Relaxed structures: PuRh3

In PuRh3, one Rh atom in 24 was replaced by Ni or Sn. All runs used one cell of 32 atoms, in which the atoms and the lattice relaxed.

PuRh3 (Pm-3m), relaxed in PBEsol:
{"group": "Pm-3m", "cell": {"a": 3.935}, "sites": [["Pu", "1a", 0, 0, 0], ["Rh", "3c", 0, 0.5, 0.5]]}

PuRh3 (Pm-3m), relaxed in LDA:
{"group": "Pm-3m", "cell": {"a": 3.908}, "sites": [["Pu", "1a", 0, 0, 0], ["Rh", "3c", 0, 0.5, 0.5]]}

PuRh3 (Pm-3m), relaxed in HSE06:
{"group": "Pm-3m", "cell": {"a": 3.974}, "sites": [["Pu", "1a", 0, 0, 0], ["Rh", "3c", 0, 0.5, 0.5]]}

PuRh3 (Pm-3m), relaxed in HISS:
{"group": "Pm-3m", "cell": {"a": 3.983}, "sites": [["Pu", "1a", 0, 0, 0], ["Rh", "3c", 0, 0.5, 0.5]]}

Ni substituting for Rh in PuRh3 (Pm-3m), 1 in 24, spin-polarized, relaxed in PBEsol:
{"group": "P4/mmm", "cell": {"a": 7.94, "c": 7.904}, "sites": [["Ni", "1a", 0, 0, 0], ["Pu", "4j", 0.2493, 0.2493, 0], ["Pu", "4k", 0.2498, 0.2498, 0.5], ["Rh", "1b", 0, 0, 0.5], ["Rh", "1c", 0.5, 0.5, 0], ["Rh", "1d", 0.5, 0.5, 0.5], ["Rh", "2e", 0, 0.5, 0.5], ["Rh", "2f", 0, 0.5, 0], ["Rh", "8s", 0, 0.247, 0.246], ["Rh", "8t", 0.2501, 0.5, 0.2495]]}

Ni substituting for Rh in PuRh3 (Pm-3m), 1 in 24, spin-polarized, relaxed in LDA:
{"group": "P4/mmm", "cell": {"a": 7.873, "c": 7.837}, "sites": [["Ni", "1a", 0, 0, 0], ["Pu", "4j", 0.2488, 0.2488, 0], ["Pu", "4k", 0.2499, 0.2499, 0.5], ["Rh", "1b", 0, 0, 0.5], ["Rh", "1c", 0.5, 0.5, 0], ["Rh", "1d", 0.5, 0.5, 0.5], ["Rh", "2e", 0, 0.5, 0.5], ["Rh", "2f", 0, 0.5, 0], ["Rh", "8s", 0, 0.247, 0.2459], ["Rh", "8t", 0.2501, 0.5, 0.2492]]}

Ni substituting for Rh in PuRh3 (Pm-3m), 1 in 24, spin-polarized, relaxed in r2SCAN:
{"group": "P4/mmm", "cell": {"a": 8.036, "c": 8.002}, "sites": [["Ni", "1a", 0, 0, 0], ["Pu", "4j", 0.2498, 0.2498, 0], ["Pu", "4k", 0.25, 0.25, 0.5], ["Rh", "1b", 0, 0, 0.5], ["Rh", "1c", 0.5, 0.5, 0], ["Rh", "1d", 0.5, 0.5, 0.5], ["Rh", "2e", 0, 0.5, 0.5], ["Rh", "2f", 0, 0.5, 0], ["Rh", "8s", 0, 0.247, 0.2474], ["Rh", "8t", 0.2498, 0.5, 0.2497]]}

Sn substituting for Rh in PuRh3 (Pm-3m), 1 in 24, spin-polarized, relaxed in PBEsol:
{"group": "P4/mmm", "cell": {"a": 8.038, "c": 7.877}, "sites": [["Pu", "4j", 0.2629, 0.2629, 0], ["Pu", "4k", 0.2482, 0.2482, 0.5], ["Rh", "1b", 0, 0, 0.5], ["Rh", "1c", 0.5, 0.5, 0], ["Rh", "1d", 0.5, 0.5, 0.5], ["Rh", "2e", 0, 0.5, 0.5], ["Rh", "2f", 0, 0.5, 0], ["Rh", "8s", 0, 0.2509, 0.2475], ["Rh", "8t", 0.2477, 0.5, 0.2563], ["Sn", "1a", 0, 0, 0]]}

Sn substituting for Rh in PuRh3 (Pm-3m), 1 in 24, spin-polarized, relaxed in LDA:
{"group": "P4/mmm", "cell": {"a": 7.969, "c": 7.812}, "sites": [["Pu", "4j", 0.2629, 0.2629, 0], ["Pu", "4k", 0.2481, 0.2481, 0.5], ["Rh", "1b", 0, 0, 0.5], ["Rh", "1c", 0.5, 0.5, 0], ["Rh", "1d", 0.5, 0.5, 0.5], ["Rh", "2e", 0, 0.5, 0.5], ["Rh", "2f", 0, 0.5, 0], ["Rh", "8s", 0, 0.2508, 0.2475], ["Rh", "8t", 0.2476, 0.5, 0.2562], ["Sn", "1a", 0, 0, 0]]}

Sn substituting for Rh in PuRh3 (Pm-3m), 1 in 24, spin-polarized, relaxed in r2SCAN:
{"group": "P4/mmm", "cell": {"a": 8.136, "c": 7.97}, "sites": [["Pu", "4j", 0.262, 0.262, 0], ["Pu", "4k", 0.2488, 0.2488, 0.5], ["Rh", "1b", 0, 0, 0.5], ["Rh", "1c", 0.5, 0.5, 0], ["Rh", "1d", 0.5, 0.5, 0.5], ["Rh", "2e", 0, 0.5, 0.5], ["Rh", "2f", 0, 0.5, 0], ["Rh", "8s", 0, 0.2503, 0.2479], ["Rh", "8t", 0.2481, 0.5, 0.2558], ["Sn", "1a", 0, 0, 0]]}

Sn substituting for Rh in PuRh3 (Pm-3m), 1 in 24, spin-polarized, relaxed in HSE06:
{"group": "P4/mmm", "cell": {"a": 8.129, "c": 7.927}, "sites": [["Pu", "4j", 0.2626, 0.2626, 0], ["Pu", "4k", 0.2479, 0.2479, 0.5], ["Rh", "1b", 0, 0, 0.5], ["Rh", "1c", 0.5, 0.5, 0], ["Rh", "1d", 0.5, 0.5, 0.5], ["Rh", "2e", 0, 0.5, 0.5], ["Rh", "2f", 0, 0.5, 0], ["Rh", "8s", 0, 0.2498, 0.2462], ["Rh", "8t", 0.249, 0.5, 0.2531], ["Sn", "1a", 0, 0, 0]]}

Sn substituting for Rh in PuRh3 (Pm-3m), 1 in 24, spin-polarized, relaxed in HISS:
{"group": "P4/mmm", "cell": {"a": 8.19, "c": 7.889}, "sites": [["Pu", "4j", 0.264, 0.264, 0], ["Pu", "4k", 0.2472, 0.2472, 0.5], ["Rh", "1b", 0, 0, 0.5], ["Rh", "1c", 0.5, 0.5, 0], ["Rh", "1d", 0.5, 0.5, 0.5], ["Rh", "2e", 0, 0.5, 0.5], ["Rh", "2f", 0, 0.5, 0], ["Rh", "8s", 0, 0.2497, 0.2434], ["Rh", "8t", 0.2494, 0.5, 0.2532], ["Sn", "1a", 0, 0, 0]]}
